Relaxed structures: TaMoN

In TaMoN, every Mo atom was replaced by Ru or W. Each began in the structure of TaMoN, and the atoms and the lattice relaxed within its symmetry.

TaMoN (P4/nmm), relaxed in TPSS (VASP):
{"group": "P4/nmm", "origin": 2, "cell": {"a": 3.087, "c": 7.832}, "sites": [["Mo", "2c", 0.25, 0.25, 0.4031], ["N", "2c", 0.25, 0.25, 0.1234], ["Ta", "2c", 0.25, 0.25, 0.8339]]}

TaRuN (P4/nmm), relaxed in optPBE-vdW (VASP):
{"group": "P4/nmm", "origin": 2, "cell": {"a": 3.03, "c": 8.024}, "sites": [["N", "2c", 0.25, 0.25, 0.1173], ["Ru", "2c", 0.25, 0.25, 0.385], ["Ta", "2c", 0.25, 0.25, 0.8338]]}

TaWN (P4/nmm), relaxed in optPBE-vdW (VASP):
{"group": "P4/nmm", "origin": 2, "cell": {"a": 3.106, "c": 7.924}, "sites": [["N", "2c", 0.25, 0.25, 0.1223], ["Ta", "2c", 0.25, 0.25, 0.8347], ["W", "2c", 0.25, 0.25, 0.4009]]}

TaWN (P4/nmm), relaxed in TPSS (VASP):
{"group": "P4/nmm", "origin": 2, "cell": {"a": 3.088, "c": 7.842}, "sites": [["N", "2c", 0.25, 0.25, 0.123], ["Ta", "2c", 0.25, 0.25, 0.8338], ["W", "2c", 0.25, 0.25, 0.4022]]}
